Relaxed structures: Hg6SeTe5

One point defect at a time was put into Hg6SeTe5: Hg vacancy (site 2 of 6); Se interstitial. The perfect cell has 36 atoms. Its lattice was held, and the atoms relaxed.

A neutral Hg vacancy (site 2 of 6) in Hg6SeTe5 (P3m1), 36-atom cell, relaxed in PBEsol (Quantum ESPRESSO):
{"group": "P31m", "cell": {"a": 7.92, "c": 22.382}, "sites": [["Hg", "1a", 0, 0, 0.3333], ["Hg", "2b", "1/3", "2/3", 0.334], ["Hg", "2b", "1/3", "2/3", 0.8343], ["Hg", "3c", 0, 0.3326, 0.5076], ["Hg", "3c", 0, 0.3396, 0.9849], ["Hg", "3c", 0, 0.6656, 0.1601], ["Hg", "3c", 0, 0.679, 0.6831], ["Se", "1a", 0, 0, 0.721], ["Se", "2b", "1/3", "2/3", 0.7101], ["Te", "1a", 0, 0, 0.2067], ["Te", "2b", "1/3", "2/3", 0.2074], ["Te", "3c", 0, 0.3006, 0.8618], ["Te", "3c", 0, 0.3331, 0.3798], ["Te", "3c", 0, 0.6665, 0.552], ["Te", "3c", 0, 0.6688, 0.0345]]}

A neutral Se interstitial in Hg6SeTe5 (P3m1), 36-atom cell, relaxed in PBEsol (Quantum ESPRESSO):
37
Lattice="-3.9601 0 -6.8591 -3.9601 0 6.8591 0 22.3819 0" pbc="T T T"
Te -5.105 12.1 -4.751
Hg -4.936 14.854 -4.476
Hg -2.836 18.821 -4.447
Se -2.836 16.169 -3.653
Te -3.924 8.292 -2.37
Hg -3.961 11.056 -2.365
Te -1.365 0.855 -2.278
Hg -4.039 22.367 -2.198
Te -4.135 19.541 -2.104
Hg -1.416 14.641 -1.737
Hg -5.794 15.535 -0.418
Te -5.209 12.427 -0.313
Hg -7.663 11.149 -0.206
Te -7.872 8.371 -0.076
Hg -5.293 3.778 -0.049
Te -2.629 4.661 -0.026
Hg -2.627 7.478 -0.001
Hg -2.654 18.394 0.002
Te -0.062 19.469 -0.013
Hg -0.03 22.285 0.003
Te -5.347 0.959 0.063
Se -2.426 15.794 0.34
Se -4.833 15.611 1.837
Hg -3.89 11.55 1.943
Hg -6.47 7.467 2.193
Te -3.927 8.622 2.191
Te -4.074 19.467 2.225
Te -1.352 0.852 2.306
Hg -1.318 3.659 2.251
Te -6.604 4.66 2.267
Hg -3.992 22.262 2.288
Se -2.915 15.83 4.256
Hg -2.669 7.486 4.416
Te -5.221 12.011 4.404
Hg -5.289 3.66 4.544
Te -2.663 4.668 4.507
Hg -2.785 18.496 4.495
